Crystal record: ZrNb2H4 (I41/a)

ZrNb2H4 was derived from HfV2H4 (I41/a) by replacing Hf by Zr, then replacing V by Nb.

We optimised the atoms and lattice with plane-wave PBE in VASP, keeping the symmetry. For comparison we relaxed it with the machine-learned potential MACE-MPA-0.

Computing times, on virtual CPUs of a shared server
Method | k-points | One run
PBE (VASP) | 9×9×9 | 3.3 min on 4 CPUs
MS2 (VASP) | 9×9×9 | 5.1 min on 8 CPUs
MACE-MPA-0 | n/a | under 1 s on 1 CPU
One run is the wall time to compute the 14-atom cell from scratch, at fixed geometry with those k-points, plus any analysis of its bands, orbitals and charges, which differs between methods.

The density of states is a broadened average over interpolated bands, and can be 20% or more from the value at the Fermi level itself.

Tetragonal, I41/a (No. 88, origin choice 1), with a = 5.746 Å, c = 8.341 Å
H 16f (0.330, 0.188, 0.064)
Nb 8c (0, 1/4, 0.125)
Zr 4b (0, 0, 1/2)

Property | Method and value
Formation energy (eV/atom) | PBE gives −0.330, MACE-MPA-0 gives −0.410
Volume per atom (Å³) | PBE gives 9.84, MACE-MPA-0 gives 9.85
Bulk modulus (GPa) | MACE-MPA-0 gives 179
Density of states within 0.4 eV of E_F (states/eV per atom) | PBE gives 0.44

It has no band gap in PBE, and the states at the Fermi level are mainly Nb d and Zr d.

At 0 K, MACE-MPA-0 finds no imaginary vibration at the zone centre.